Relaxed structures: V2WGe6

Films of V2WGe6 with (001) faces were cut to different thicknesses. Each has the bulk's composition, and bare surfaces. Indices refer to the conventional cell of the ordered crystal (C222). On the hexagonal axes of the simpler crystal in which V and W aren't told apart, (001) is of the type {0001}. The in-plane lattice was held at the bulk's, and all atoms relaxed.

The (001) surface of V2WGe6 (C222), 6.6 Å film, relaxed in PBE (GPAW):
9
Lattice="4.8492 -0.0001 0 -2.4218 4.2011 0 0 0 17.4782" pbc="T T F"
Ge 0.049 1.511 6.349
Ge 2.379 2.69 6.349
V 2.425 0 6.699
Ge 3.671 0.681 8.739
W 1.214 2.101 8.739
Ge -1.243 3.52 8.739
V -1.211 2.101 10.779
Ge 1.285 0.797 11.129
Ge 1.142 3.404 11.129

The (001) surface of V2WGe6 (C222), 13.3 Å film, relaxed in PBE (GPAW):
18
Lattice="4.8492 -0.0001 0 -2.4218 4.2011 0 0 0 24.1272" pbc="T T F"
Ge 0.094 1.492 6.307
Ge 2.333 2.709 6.307
V 2.425 0 6.709
Ge 3.693 0.736 8.685
Ge -1.266 3.465 8.685
W 1.214 2.101 8.787
Ge 1.214 0.662 10.966
V -1.211 2.101 10.956
Ge 1.213 3.54 10.966
V 2.425 0 13.171
Ge -0.033 1.382 13.161
Ge 2.461 2.819 13.161
W 1.214 2.101 15.34
Ge 3.634 0.634 15.443
Ge -1.206 3.567 15.443
V -1.211 2.101 17.418
Ge 1.246 0.827 17.821
Ge 1.182 3.374 17.821

The (001) surface of V2WGe6 (C222), 19.9 Å film, relaxed in PBE (GPAW):
27
Lattice="4.8492 -0.0001 0 -2.4218 4.2011 0 0 0 30.7763" pbc="T T F"
Ge 0.096 1.49 6.303
Ge 2.332 2.711 6.303
V 2.425 0 6.708
Ge 3.696 0.739 8.678
Ge -1.268 3.462 8.678
W 1.214 2.101 8.79
Ge 1.223 0.651 10.953
V -1.211 2.101 10.96
Ge 1.205 3.55 10.953
Ge -0.003 1.384 13.138
Ge 2.431 2.817 13.138
V 2.425 0 13.181
Ge 3.632 0.703 15.388
W 1.214 2.101 15.388
Ge -1.205 3.498 15.388
Ge 1.201 0.688 17.638
V -1.211 2.101 17.596
Ge 1.227 3.513 17.638
V 2.425 0 19.816
Ge -0.046 1.384 19.823
Ge 2.474 2.817 19.823
W 1.214 2.101 21.986
Ge 3.633 0.63 22.099
Ge -1.205 3.571 22.099
V -1.211 2.101 24.068
Ge 1.243 0.827 24.474
Ge 1.184 3.374 24.474
